Relaxed structures: Pb2HfTiO6

Hydrostatic pressure was applied to Pb2HfTiO6. The atoms and the lattice relaxed at each pressure.

Pb2HfTiO6 (P4/mmm), at 2.5 GPa, relaxed in PBE (Quantum ESPRESSO):
{"group": "P4/mmm", "cell": {"a": 4.068, "c": 8.044}, "sites": [["Hf", "1c", 0.5, 0.5, 0], ["O", "2e", 0, 0.5, 0.5], ["O", "2f", 0, 0.5, 0], ["O", "2h", 0.5, 0.5, 0.2614], ["Pb", "2g", 0, 0, 0.2629], ["Ti", "1d", 0.5, 0.5, 0.5]]}

Pb2HfTiO6 (P4/mmm), at 5 GPa, relaxed in PBE (Quantum ESPRESSO):
{"group": "P4/mmm", "cell": {"a": 4.049, "c": 8.009}, "sites": [["Hf", "1c", 0.5, 0.5, 0], ["O", "2e", 0, 0.5, 0.5], ["O", "2f", 0, 0.5, 0], ["O", "2h", 0.5, 0.5, 0.2612], ["Pb", "2g", 0, 0, 0.2623], ["Ti", "1d", 0.5, 0.5, 0.5]]}

Pb2HfTiO6 (P4/mmm), at 10 GPa, relaxed in PBE (Quantum ESPRESSO):
{"group": "P4/mmm", "cell": {"a": 4.015, "c": 7.943}, "sites": [["Hf", "1c", 0.5, 0.5, 0], ["O", "2e", 0, 0.5, 0.5], ["O", "2f", 0, 0.5, 0], ["O", "2h", 0.5, 0.5, 0.261], ["Pb", "2g", 0, 0, 0.2617], ["Ti", "1d", 0.5, 0.5, 0.5]]}
